Relaxed structures: InAl2NAs2

Films of InAl2NAs2 with (010) faces were cut to different thicknesses. Each has the bulk's composition, and bare surfaces. Indices refer to the conventional cell of the ordered crystal (Cm). The in-plane lattice was held at the bulk's, and all atoms relaxed.

InAl2NAs2 (Cm), relaxed in r2SCAN+D3(BJ):
{"group": "Cm", "cell": {"a": 12.635, "b": 3.727, "c": 5.294, "beta": 113.32}, "sites": [["Al", "2a", 0.0056, 0, 0.9397], ["Al", "2a", 0.1399, 0.5, 0.6819], ["As", "2a", 0.1516, 0, 0.4087], ["As", "2a", 0.335, 0.5, 0.0444], ["In", "2a", 0.3553, 0, 0.3931], ["N", "2a", 0.0126, 0.5, 0.7822]]}

The (010) surface of InAl2NAs2 (Cm), 3.7 Å film, relaxed in r2SCAN:
12
Lattice="11.6516 -0.0116 0 -0.1283 5.3202 0 0 0 14.8637" pbc="T T F"
As 3.75 3.835 5.902
As 7.868 3.6 6.033
Al 5.728 2.726 6.799
N 11.412 3.802 7.237
In 1.712 2.994 7.31
Al 9.831 2.954 7.382
Al 4.069 0.3 7.482
In 7.601 0.328 7.554
N 5.65 1.147 7.626
Al 11.618 0.06 8.065
As 2.106 0.945 8.83
As 9.64 1.169 8.962

The (010) surface of InAl2NAs2 (Cm), 3.7 Å film, relaxed in PBEsol:
12
Lattice="11.6428 0.0029 0 -0.1216 5.3174 0 0 0 14.8637" pbc="T T F"
As 3.745 3.828 5.895
As 7.864 3.604 6.017
Al 5.727 2.744 6.831
N 11.414 3.81 7.216
In 1.721 2.997 7.33
Al 9.823 2.967 7.389
Al 4.063 0.307 7.474
In 7.603 0.34 7.534
N 5.654 1.15 7.648
Al 11.609 0.087 8.032
As 2.103 0.944 8.846
As 9.627 1.171 8.968

The (010) surface of InAl2NAs2 (Cm), 3.7 Å film, relaxed in r2SCAN+D3(BJ):
12
Lattice="11.6077 -0.0112 0 -0.1277 5.2944 0 0 0 14.8637" pbc="T T F"
As 3.731 3.82 5.888
As 7.843 3.582 6.017
Al 5.706 2.714 6.788
N 11.369 3.786 7.235
In 1.709 2.976 7.308
Al 9.79 2.937 7.38
Al 4.05 0.296 7.484
In 7.577 0.323 7.555
N 5.629 1.144 7.629
Al 11.574 0.062 8.076
As 2.103 0.941 8.847
As 9.598 1.167 8.976

The (010) surface of InAl2NAs2 (Cm), 5.6 Å film, relaxed in r2SCAN:
18
Lattice="11.6516 -0.0116 0 -0.1283 5.3202 0 0 0 16.7274" pbc="T T F"
As 7.624 3.802 6.03
As 4.026 4.094 6.156
In 1.682 3.084 6.678
Al 9.825 3.013 6.754
N 11.395 3.882 6.794
Al 5.755 2.523 6.913
Al 4.203 0.03 8.364
As 1.941 1.038 8.364
As 9.743 1.191 8.364
N 5.67 1.302 8.364
Al 11.465 4.886 8.364
In 7.388 5.168 8.364
Al 5.755 2.523 9.815
N 11.395 3.882 9.933
Al 9.825 3.013 9.974
In 1.682 3.084 10.049
As 4.026 4.094 10.571
As 7.624 3.802 10.697

The (010) surface of InAl2NAs2 (Cm), 5.6 Å film, relaxed in PBEsol:
18
Lattice="11.6428 0.0029 0 -0.1216 5.3174 0 0 0 16.7274" pbc="T T F"
As 7.606 3.832 6.021
As 4.033 4.097 6.144
In 1.691 3.091 6.699
Al 9.812 3.039 6.765
N 11.394 3.904 6.779
Al 5.757 2.521 6.92
Al 4.218 0.004 8.364
As 1.955 1.03 8.364
As 9.723 1.196 8.364
N 5.681 1.285 8.364
Al 11.464 4.896 8.364
In 7.376 5.156 8.364
Al 5.757 2.521 9.808
N 11.394 3.904 9.948
Al 9.812 3.039 9.963
In 1.691 3.091 10.029
As 4.033 4.097 10.583
As 7.606 3.832 10.706

The (010) surface of InAl2NAs2 (Cm), 5.6 Å film, relaxed in r2SCAN+D3(BJ):
18
Lattice="11.6077 -0.0112 0 -0.1277 5.2944 0 0 0 16.7274" pbc="T T F"
As 7.593 3.788 6.024
As 4.014 4.079 6.153
In 1.679 3.068 6.675
Al 9.785 2.998 6.75
N 11.352 3.868 6.791
Al 5.734 2.506 6.91
Al 4.188 0.023 8.364
As 1.937 1.034 8.364
As 9.702 1.187 8.364
N 5.652 1.292 8.364
Al 11.422 4.865 8.364
In 7.357 5.135 8.364
Al 5.734 2.506 9.817
N 11.352 3.868 9.936
Al 9.785 2.998 9.977
In 1.679 3.068 10.052
As 4.014 4.079 10.574
As 7.593 3.788 10.703

The (010) surface of InAl2NAs2 (Cm), 7.5 Å film, relaxed in r2SCAN:
24
Lattice="11.6516 -0.0116 0 -0.1283 5.3202 0 0 0 18.5911" pbc="T T F"
As 7.664 3.79 6.004
As 4.011 4.099 6.067
In 1.693 3.144 6.779
Al 9.82 3.024 6.886
Al 5.755 2.649 7.012
N 11.391 3.865 6.991
Al 4.181 0.117 8.168
In 7.4 5.31 8.176
As 1.894 1.047 8.292
N 5.655 1.336 8.342
As 9.797 1.239 8.463
Al 11.465 4.879 8.502
Al 5.703 2.225 10.089
As 3.907 3.905 10.128
N 11.417 3.99 10.249
As 7.656 3.701 10.299
In 1.639 2.656 10.415
Al 9.943 2.772 10.423
N 5.629 1.211 11.6
Al 11.516 5.303 11.579
Al 4.058 0.37 11.706
In 7.583 0.478 11.812
As 9.901 1.433 12.524
As 1.903 1.136 12.587

The (010) surface of InAl2NAs2 (Cm), 7.5 Å film, relaxed in PBEsol:
24
Lattice="11.6428 0.0029 0 -0.1216 5.3174 0 0 0 18.5911" pbc="T T F"
As 7.645 3.826 6.001
As 4.017 4.106 6.063
In 1.707 3.149 6.803
Al 9.802 3.045 6.892
N 11.39 3.877 6.965
Al 5.758 2.673 7.051
Al 4.191 0.111 8.174
In 7.391 5.31 8.194
As 1.898 1.036 8.289
N 5.663 1.331 8.357
As 9.785 1.24 8.46
Al 11.462 4.878 8.492
Al 5.702 2.218 10.099
As 3.903 3.897 10.131
N 11.423 3.991 10.234
As 7.659 3.696 10.302
In 1.63 2.65 10.397
Al 9.951 2.771 10.417
Al 11.64 0.016 11.54
N 5.63 1.217 11.626
Al 4.041 0.385 11.699
In 7.589 0.492 11.788
As 9.899 1.449 12.528
As 1.884 1.166 12.59

The (010) surface of InAl2NAs2 (Cm), 7.5 Å film, relaxed in r2SCAN+D3(BJ):
24
Lattice="11.6077 -0.0112 0 -0.1277 5.2944 0 0 0 18.5911" pbc="T T F"
As 7.635 3.774 5.998
As 3.999 4.085 6.062
In 1.69 3.13 6.778
Al 9.78 3.007 6.884
Al 5.734 2.635 7.011
N 11.348 3.851 6.986
Al 4.165 0.114 8.168
In 7.371 5.282 8.175
As 1.888 1.042 8.296
N 5.636 1.328 8.344
As 9.758 1.232 8.468
Al 11.422 4.854 8.503
Al 5.682 2.213 10.088
As 3.891 3.885 10.123
N 11.376 3.97 10.247
As 7.628 3.684 10.295
In 1.631 2.64 10.416
Al 9.905 2.756 10.423
N 5.608 1.209 11.605
Al 11.474 5.277 11.58
Al 4.04 0.365 11.707
In 7.558 0.477 11.813
As 9.866 1.433 12.529
As 1.895 1.132 12.593
